Relaxed structures: NaLaZr2O6

The crystal structure of NaLaZr2O6 was changed from R3 to C2/c or Pmn21. The composition was held, and the atoms and the lattice relaxed within each structure's symmetry.

NaLaZr2O6 (C2/c), relaxed in PBEsol (Quantum ESPRESSO):
{"group": "C2/c", "cell": {"a": 9.908, "b": 11.096, "c": 6.78, "beta": 115.73}, "sites": [["La", "4e", 0, 0.0969, 0.25], ["Na", "4e", 0, 0.2121, 0.75], ["O", "8f", 0.1083, 0.457, 0.4556], ["O", "8f", 0.1123, 0.2507, 0.1238], ["O", "8f", 0.1315, 0.0637, 0.6523], ["Zr", "8f", 0.1482, 0.4184, 0.1956]]}

NaLaZr2O6 (C2/c), relaxed in r2SCAN (VASP):
{"group": "C2/c", "cell": {"a": 9.945, "b": 11.163, "c": 6.779, "beta": 115.52}, "sites": [["La", "4e", 0, 0.0976, 0.25], ["Na", "4e", 0, 0.2099, 0.75], ["O", "8f", 0.1086, 0.4564, 0.4554], ["O", "8f", 0.1118, 0.2508, 0.1206], ["O", "8f", 0.1317, 0.0645, 0.6546], ["Zr", "8f", 0.1486, 0.418, 0.1941]]}

NaLaZr2O6 (Pmn21), relaxed in PBEsol (Quantum ESPRESSO):
{"group": "Pmn2_1", "cell": {"a": 8.092, "b": 5.815, "c": 5.651}, "sites": [["La", "2a", 0, 0.3075, 0.5091], ["Na", "2a", 0, 0.7654, 0.9947], ["O", "2a", 0, 0.225, 0.0964], ["O", "2a", 0, 0.7204, 0.4169], ["O", "4b", 0.1981, 0.0547, 0.6903], ["O", "4b", 0.2077, 0.5338, 0.7791], ["Zr", "4b", 0.2493, 0.7607, 0.4989]]}

NaLaZr2O6 (Pmn21), relaxed in r2SCAN (VASP):
{"group": "Pmn2_1", "cell": {"a": 8.128, "b": 5.831, "c": 5.676}, "sites": [["La", "2a", 0, 0.3044, 0.5082], ["Na", "2a", 0, 0.7682, 0.9961], ["O", "2a", 0, 0.2241, 0.0948], ["O", "2a", 0, 0.7208, 0.4145], ["O", "4b", 0.199, 0.054, 0.6905], ["O", "4b", 0.2068, 0.5358, 0.781], ["Zr", "4b", 0.2491, 0.7596, 0.4986]]}
